Relaxed structures: Ga2Al2N3As

One point defect at a time was put into Ga2Al2N3As: As vacancy; Ga-on-As antisite; Ga vacancy (next to 1 N). The perfect cell has 32 atoms. Its lattice was held, and the atoms relaxed.

A neutral As vacancy in Ga2Al2N3As (P3m1), 32-atom cell, relaxed in PBE (VASP):
{"group": "P3m1", "cell": {"a": 6.642, "c": 11.383}, "sites": [["Al", "1c", "2/3", "1/3", 0.2675], ["Al", "1c", "2/3", "1/3", 0.711], ["Al", "3d", 0.166, 0.3319, 0.7072], ["Al", "3d", 0.1687, 0.3374, 0.2628], ["As", "3d", 0.1749, 0.3499, 0.9297], ["Ga", "1a", 0, 0, 0.0436], ["Ga", "1a", 0, 0, 0.4855], ["Ga", "3d", 0.0007, 0.5003, 0.4864], ["Ga", "3d", 0.535, 0.0701, 0.0412], ["N", "1a", 0, 0, 0.2164], ["N", "1a", 0, 0, 0.6631], ["N", "1c", "2/3", "1/3", 0.4363], ["N", "3d", 0.0008, 0.5004, 0.6644], ["N", "3d", 0.1662, 0.3325, 0.433], ["N", "3d", 0.5001, 0.0001, 0.2205]]}

A neutral Ga-on-As antisite in Ga2Al2N3As (P3m1), 32-atom cell, relaxed in PBE (VASP):
{"group": "P3m1", "cell": {"a": 6.642, "c": 11.383}, "sites": [["Al", "1a", 0, 0, 0.2693], ["Al", "1a", 0, 0, 0.6965], ["Al", "3d", 0.0013, 0.5007, 0.2659], ["Al", "3d", 0.5005, 0.0011, 0.7071], ["As", "3d", 0.5045, 0.0089, 0.9313], ["Ga", "1a", 0, 0, 0.9078], ["Ga", "1b", "1/3", "2/3", 0.0408], ["Ga", "1b", "1/3", "2/3", 0.4882], ["Ga", "3d", 0.309, 0.1545, 0.0507], ["Ga", "3d", 0.3365, 0.1683, 0.4855], ["N", "1a", 0, 0, 0.4371], ["N", "1b", "1/3", "2/3", 0.2171], ["N", "1b", "1/3", "2/3", 0.6654], ["N", "3d", 0.0021, 0.5011, 0.4337], ["N", "3d", 0.3342, 0.1671, 0.2241], ["N", "3d", 0.3373, 0.1687, 0.6609]]}

A neutral Ga vacancy (next to 1 N) in Ga2Al2N3As (P3m1), 32-atom cell, relaxed in PBE (VASP):
{"group": "P3m1", "cell": {"a": 6.642, "c": 11.383}, "sites": [["Al", "1c", "2/3", "1/3", 0.2623], ["Al", "1c", "2/3", "1/3", 0.7051], ["Al", "3d", 0.1614, 0.3228, 0.2648], ["Al", "3d", 0.1663, 0.3327, 0.707], ["As", "1c", "2/3", "1/3", 0.9298], ["As", "3d", 0.1356, 0.2712, 0.9301], ["Ga", "1a", 0, 0, 0.4795], ["Ga", "3d", 0.0015, 0.5007, 0.4867], ["Ga", "3d", 0.0173, 0.5086, 0.0439], ["N", "1a", 0, 0, 0.2362], ["N", "1a", 0, 0, 0.6609], ["N", "1c", "2/3", "1/3", 0.4324], ["N", "3d", 0.0008, 0.5004, 0.217], ["N", "3d", 0.1692, 0.3384, 0.4355], ["N", "3d", 0.5006, 0.0012, 0.6645]]}
